Computed properties of La12PdAuIn4 (P-62m)

This crystal was derived from La6PdIn2 (P-62m) by replacing 50% of the Pd by Au in an ordered pattern.

The geometry is from r2SCAN (our DFT code, 500 eV cutoff) under symmetry constraints. Values from the hybrid HSE06 (our DFT code) and PBEsol (our DFT code) follow a separate relaxation.

Computing times, on virtual CPUs of a shared AMD EPYC server
Method | k-points | One run
r2SCAN (our DFT code) | 4×4×4 | 3 min on 2 CPUs
r2SCAN (VASP) | 4×4×4 | not given
PBEsol (our DFT code) | 4×4×4 | 1.9 min on 1 CPU
r2SCAN+SOC (our DFT code) | 4×4×4 | 2.7 min on 8 CPUs
HSE06 (our DFT code) | 4×4×4 | 1.7 min on 12 CPUs
HISS (our DFT code) | 4×4×4 | 95 s on 12 CPUs
One run is the wall time to compute the 18-atom cell from scratch, at fixed geometry with those k-points, plus any analysis of its bands, orbitals and charges, which differs between methods.

A machine-learned potential finds that this structure, once disturbed, distorts and gains at least 7 meV per atom. HSE06 tends to make a metal's bands too wide and its moments too large, so a GGA is often nearer to measurement. The density of states is a broadened average over interpolated bands, and can be 20% or more from the value at the Fermi level itself.

Formation energy (eV/atom): r2SCAN gives −0.501, HSE06 gives −0.493, PBEsol gives −0.426
Volume per atom (Å³): r2SCAN gives 32.06, HSE06 gives 32.37, PBEsol gives 30.05
Bulk modulus (GPa): HSE06 gives 38, PBEsol gives 43
Density of states within 0.4 eV of E_F (states/eV per atom): r2SCAN gives 1.18, HSE06 gives 1.00, PBEsol gives 1.20
Shear modulus (GPa): HSE06 gives 16, PBEsol gives 18
Debye temperature from elasticity (K): HSE06 gives 160, PBEsol gives 165

It has no band gap in r2SCAN, and the states at the Fermi level are mainly La d. It has none in HSE06 or HISS either.

At 0 K, PBEsol finds it unstable, with imaginary vibration at the zone centre (down to 30i cm⁻¹).

{"space_group": "P-62m (No. 189)", "abc_angstrom": [9.093, 9.093, 8.059], "angles": [90, 90, 120], "sites": [["Au", "1a", 0, 0, 0], ["Pd", "1b", 0, 0, 0.5], ["In", "4h", 0.3333, 0.6667, 0.2295], ["La", "3f", 0, 0.378, 0], ["La", "3g", 0, 0.4159, 0.5], ["La", "6i", 0, 0.7473, 0.2662]]}